Relaxed structures: Ag2CdGeS4

In Ag2CdGeS4, one Ge atom in 4 was replaced by Sn or Pb. All runs used one cell of 32 atoms, in which the atoms and the lattice relaxed.

Ag2CdGeS4 (Pmn21), relaxed in r2SCAN+rVV10:
{"group": "Pmn2_1", "cell": {"a": 7.725, "b": 7.06, "c": 6.631}, "sites": [["Ag", "4b", 0.2403, 0.1747, 0.0005], ["Cd", "2a", 0, 0.3586, 0.478], ["Ge", "2a", 0, 0.6751, 0.9829], ["S", "2a", 0, 0.3824, 0.8622], ["S", "2a", 0, 0.6813, 0.3177], ["S", "4b", 0.2327, 0.8338, 0.8764]]}

Ag2CdGeS4 (Pmn21), relaxed in HISS:
{"group": "Pmn2_1", "cell": {"a": 7.787, "b": 7.122, "c": 6.633}, "sites": [["Ag", "4b", 0.2437, 0.1687, 0.9954], ["Cd", "2a", 0, 0.3584, 0.4817], ["Ge", "2a", 0, 0.6711, 0.9838], ["S", "2a", 0, 0.3825, 0.8652], ["S", "2a", 0, 0.6758, 0.3161], ["S", "4b", 0.2304, 0.8251, 0.8784]]}

Sn substituting for Ge in Ag2CdGeS4 (Pmn21), 1 in 4, relaxed in HSE06:
32
Lattice="0 7.1727 6.6992 0 -7.1584 6.6842 7.8956 0.0071 6.6917" pbc="T T T"
Cd 0 -2.552 3.401
Ag 2.046 1.22 3.432
S 2.12 -1.26 4.156
S 0 2.337 4.55
Ag 5.907 -1.256 6.721
Ag 1.952 -1.184 6.697
Sn 0 -4.801 6.801
Ge 0 2.378 6.779
Cd 3.912 2.57 6.831
S 1.803 1.266 7.49
S 0 4.468 7.538
S 1.952 -5.988 7.56
S 5.944 1.178 7.567
S 0 -2.565 7.651
S 3.915 -2.325 7.929
S 3.981 4.841 7.937
Ag 2.064 1.214 10.032
Ag 5.85 1.228 10.124
Cd 0 -2.503 10.207
Ge 3.95 -2.351 10.155
Ge 3.945 4.815 10.162
S 5.776 -1.253 10.848
S 2.155 -1.222 10.872
S 5.74 5.943 10.88
S 3.961 -4.423 10.953
S 3.934 2.743 10.961
S 0 2.309 11.106
Ag 1.988 -1.249 13.413
Ag 5.943 -1.177 13.388
Cd 3.983 2.577 13.523
S 6.092 1.274 14.182
Ag 5.832 1.222 16.724

Sn substituting for Ge in Ag2CdGeS4 (Pmn21), 1 in 4, relaxed in PBEsol:
32
Lattice="0 7.0054 6.6197 0 -6.992 6.6055 7.8208 0.0067 6.6126" pbc="T T T"
Cd 0 -2.474 3.368
Ag 2.023 1.217 3.382
S 2.08 -1.184 4.135
S 0 2.249 4.46
Ag 5.851 -1.255 6.627
Ag 1.94 -1.184 6.6
Sn 0 -4.694 6.728
Ge 0 2.314 6.703
Cd 3.881 2.492 6.754
S 1.806 1.189 7.426
S 0 4.423 7.448
S 1.951 -5.9 7.505
S 5.87 1.099 7.512
S 0 -2.438 7.565
S 3.875 -2.237 7.8
Ag 2.044 1.211 9.893
Ge 3.912 -2.288 10.038
Ag 5.797 1.224 9.994
Ge 3.909 4.71 10.045
Cd 0 -2.425 10.097
S 5.74 -1.178 10.748
S 3.927 -4.379 10.823
S 2.117 -1.144 10.772
S 3.894 2.62 10.83
S 5.704 5.854 10.779
S 0 2.218 10.937
Ag 1.969 -1.249 13.24
Ag 5.881 -1.177 13.213
Cd 3.94 2.499 13.366
S 6.015 1.196 14.039
S 3.945 -2.23 14.413
Ag 5.777 1.217 16.505

Sn substituting for Ge in Ag2CdGeS4 (Pmn21), 1 in 4, relaxed in r2SCAN:
32
Lattice="0 7.1345 6.6945 0 -7.1167 6.6757 7.8534 0.0089 6.6851" pbc="T T T"
Cd 0 -2.541 3.4
Ag 2.049 1.228 3.423
S 2.098 -1.228 4.157
S 0 2.312 4.541
Ag 5.88 -1.264 6.699
Ag 1.94 -1.189 6.67
Sn 0 -4.782 6.796
Ge 0 2.356 6.773
Cd 3.893 2.555 6.836
S 1.799 1.235 7.489
S 0 4.449 7.534
S 1.95 -5.982 7.565
S 0 -2.539 7.65
S 5.903 1.144 7.574
S 3.891 -2.296 7.921
S 3.963 4.83 7.93
Ag 2.076 1.226 10.003
Ge 3.929 -2.322 10.147
Ag 5.804 1.237 10.109
Cd 0 -2.478 10.206
Ge 3.924 4.803 10.157
S 5.756 -1.22 10.842
S 2.139 -1.183 10.87
S 5.714 5.943 10.879
S 3.941 -4.395 10.952
S 3.912 2.731 10.961
S 0 2.275 11.088
Ag 1.973 -1.255 13.384
Ag 5.913 -1.18 13.355
Cd 3.961 2.564 13.521
S 6.054 1.244 14.174
Ag 5.778 1.235 16.688

Sn substituting for Ge in Ag2CdGeS4 (Pmn21), 1 in 4, relaxed in r2SCAN+rVV10:
32
Lattice="0 7.0951 6.6733 0 -7.0734 6.6502 7.7933 0.0109 6.6618" pbc="T T T"
Cd 0 -2.534 3.393
Ag 2.045 1.236 3.405
S 2.072 -1.204 4.139
S 0 2.295 4.523
Ag 1.917 -1.193 6.63
Ag 5.842 -1.267 6.666
Ge 0 2.335 6.75
Sn 0 -4.762 6.774
Cd 3.864 2.544 6.823
S 1.942 -5.964 7.542
S 1.791 1.21 7.462
S 0 4.42 7.517
S 0 -2.526 7.633
S 5.851 1.12 7.553
S 3.857 -2.273 7.893
S 3.936 4.812 7.904
Ag 2.076 1.236 9.953
Ge 3.899 -2.295 10.114
Ag 5.748 1.247 10.067
Ge 3.895 4.789 10.125
Cd 0 -2.457 10.179
S 2.118 -1.152 10.834
S 5.721 -1.193 10.801
S 5.676 5.932 10.845
S 3.913 -4.359 10.926
S 3.88 2.725 10.937
S 0 2.25 11.049
Ag 1.952 -1.256 13.327
Ag 5.876 -1.182 13.292
Cd 3.929 2.555 13.485
S 6.002 1.221 14.124
Ag 5.717 1.247 16.615

Sn substituting for Ge in Ag2CdGeS4 (Pmn21), 1 in 4, relaxed in HISS:
32
Lattice="0 7.1584 6.6699 0 -7.1435 6.6542 7.8496 0.0075 6.6621" pbc="T T T"
Cd 0 -2.549 3.382
Ag 2.034 1.207 3.422
S 2.11 -1.271 4.132
S 0 2.345 4.537
Ag 1.942 -1.17 6.673
Ag 5.875 -1.242 6.696
Ge 0 2.376 6.747
Sn 0 -4.79 6.768
Cd 3.889 2.567 6.797
S 1.937 -5.962 7.52
S 5.912 1.189 7.527
S 1.79 1.277 7.451
S 0 4.446 7.506
S 0 -2.575 7.617
S 3.893 -2.331 7.902
S 3.957 4.82 7.91
Ag 2.054 1.203 9.992
Ge 3.927 -2.348 10.108
Ag 5.816 1.215 10.085
Ge 3.922 4.803 10.116
Cd 0 -2.498 10.158
S 5.74 -1.263 10.794
S 2.146 -1.232 10.818
S 5.704 5.919 10.826
S 3.937 -4.4 10.906
S 3.912 2.751 10.914
S 0 2.315 11.064
Ag 5.908 -1.163 13.335
Ag 1.975 -1.234 13.358
Cd 3.961 2.575 13.459
S 6.06 1.284 14.114
Ag 5.796 1.21 16.654

Pb substituting for Ge in Ag2CdGeS4 (Pmn21), 1 in 4, relaxed in HSE06:
32
Lattice="0 7.1884 6.7169 0 -7.1637 6.6909 7.9266 0.0124 6.7039" pbc="T T T"
Cd 0 -2.553 3.371
Ag 2.062 1.221 3.46
S 2.125 -1.273 4.16
S 0 2.351 4.549
Ag 5.896 -1.265 6.743
Ag 1.964 -1.163 6.702
Pb 0 -4.793 6.81
Ge 0 2.397 6.781
Cd 3.918 2.576 6.85
S 1.802 1.285 7.494
S 0 4.494 7.522
S 2.024 -6.029 7.6
S 5.903 1.147 7.613
S 0 -2.471 7.694
S 3.911 -2.333 7.95
S 4.015 4.843 7.963
Ag 2.084 1.216 10.037
Cd 0 -2.476 10.246
Ge 3.967 -2.351 10.176
Ag 5.865 1.233 10.164
Ge 3.96 4.825 10.189
S 5.802 -1.261 10.864
S 2.179 -1.215 10.902
S 5.748 5.961 10.915
S 3.982 -4.423 10.978
S 0 2.305 11.04
S 3.944 2.753 10.991
Ag 2.031 -1.252 13.447
Ag 5.963 -1.151 13.406
Cd 4.009 2.588 13.554
S 6.125 1.298 14.198
Ag 5.842 1.229 16.741

Pb substituting for Ge in Ag2CdGeS4 (Pmn21), 1 in 4, relaxed in PBEsol:
32
Lattice="0 7.0215 6.637 0 -6.9985 6.6124 7.8549 0.0115 6.6247" pbc="T T T"
Cd 0 -2.48 3.334
Ag 2.038 1.214 3.412
S 2.085 -1.202 4.138
S 0 2.266 4.456
Ag 1.943 -1.16 6.604
Pb 0 -4.683 6.735
Ag 5.833 -1.269 6.656
Ge 0 2.337 6.702
Cd 3.896 2.494 6.771
S 1.807 1.213 7.425
S 0 4.455 7.427
S 2.028 -5.95 7.552
S 0 -2.329 7.616
S 5.827 1.06 7.564
S 3.862 -2.249 7.821
Ag 2.065 1.213 9.891
Ag 5.817 1.226 10.037
Cd 0 -2.391 10.139
Ge 3.928 -2.291 10.061
Ge 3.927 4.719 10.073
S 3.949 -4.382 10.846
S 5.77 -1.191 10.763
S 2.144 -1.135 10.806
S 5.71 5.875 10.819
S 0 2.208 10.858
S 3.906 2.628 10.859
Ag 5.912 -1.148 13.228
Ag 2.022 -1.257 13.281
Cd 3.959 2.506 13.396
S 6.048 1.225 14.05
S 3.993 -2.237 14.446
Ag 5.79 1.224 16.516

Pb substituting for Ge in Ag2CdGeS4 (Pmn21), 1 in 4, relaxed in r2SCAN:
32
Lattice="0 7.1501 6.7146 0 -7.1196 6.6824 7.889 0.0152 6.6985" pbc="T T T"
Cd 0 -2.547 3.363
Ag 2.066 1.226 3.455
S 2.102 -1.246 4.159
S 0 2.329 4.537
Ag 5.858 -1.271 6.73
Ag 1.947 -1.162 6.672
Pb 0 -4.765 6.805
Ge 0 2.38 6.771
Cd 3.905 2.559 6.856
S 1.799 1.259 7.49
S 0 4.482 7.511
S 2.03 -6.028 7.613
S 5.859 1.107 7.629
S 0 -2.421 7.702
S 3.88 -2.305 7.944
S 4.009 4.829 7.96
Ag 2.096 1.229 10.002
Ge 3.947 -2.324 10.172
Ag 5.823 1.241 10.154
Ge 3.942 4.811 10.188
Cd 0 -2.44 10.251
S 2.168 -1.172 10.907
S 5.787 -1.231 10.857
S 5.721 5.963 10.923
S 3.966 -4.397 10.978
S 0 2.264 11.009
S 3.923 2.738 10.994
Ag 2.031 -1.256 13.429
Ag 5.942 -1.147 13.37
Cd 3.984 2.574 13.554
S 6.09 1.274 14.189
Ag 5.793 1.244 16.7

Pb substituting for Ge in Ag2CdGeS4 (Pmn21), 1 in 4, relaxed in r2SCAN+rVV10:
32
Lattice="0 7.1098 6.6939 0 -7.0741 6.6561 7.8284 0.0178 6.675" pbc="T T T"
Cd 0 -2.542 3.354
Ag 2.059 1.233 3.44
S 2.075 -1.223 4.139
S 0 2.313 4.519
Ag 1.927 -1.164 6.629
Ag 5.817 -1.274 6.698
Ge 0 2.361 6.748
Pb 0 -4.74 6.781
Cd 3.878 2.548 6.843
S 1.791 1.236 7.463
S 0 4.455 7.493
S 2.019 -6.006 7.59
S 5.81 1.086 7.609
S 0 -2.406 7.684
S 3.844 -2.282 7.917
S 3.985 4.81 7.935
Ag 2.098 1.239 9.951
Ge 3.916 -2.296 10.139
Ag 5.77 1.251 10.115
Cd 0 -2.415 10.224
Ge 3.913 4.796 10.158
S 5.753 -1.205 10.814
S 2.147 -1.14 10.872
S 5.681 5.952 10.891
S 3.938 -4.36 10.952
S 0 2.237 10.972
S 3.891 2.731 10.971
Ag 5.902 -1.147 13.304
Ag 2.012 -1.256 13.373
Cd 3.951 2.565 13.518
S 6.038 1.254 14.138
Ag 5.73 1.257 16.626

Pb substituting for Ge in Ag2CdGeS4 (Pmn21), 1 in 4, relaxed in HISS:
32
Lattice="0 7.1738 6.6866 0 -7.1487 6.6602 7.8778 0.0126 6.6734" pbc="T T T"
Cd 0 -2.548 3.356
Ag 2.048 1.209 3.449
S 2.114 -1.283 4.135
S 0 2.357 4.537
Ag 5.867 -1.251 6.714
Ag 1.957 -1.15 6.677
Ge 0 2.393 6.749
Pb 0 -4.782 6.776
Cd 3.892 2.574 6.815
S 1.788 1.294 7.456
S 0 4.469 7.494
S 2.005 -6 7.556
S 5.873 1.161 7.569
S 0 -2.488 7.656
S 3.891 -2.338 7.921
S 3.986 4.823 7.934
Ag 2.076 1.204 9.998
Ge 3.943 -2.348 10.128
Ag 5.83 1.221 10.123
Ge 3.935 4.813 10.141
Cd 0 -2.473 10.194
S 5.764 -1.27 10.808
S 2.167 -1.225 10.844
S 3.956 -4.4 10.93
S 3.922 2.762 10.943
S 5.711 5.936 10.857
S 0 2.312 11.004
Ag 2.01 -1.238 13.387
Ag 5.921 -1.138 13.35
Cd 3.986 2.586 13.488
S 6.089 1.307 14.13
Ag 5.801 1.217 16.671
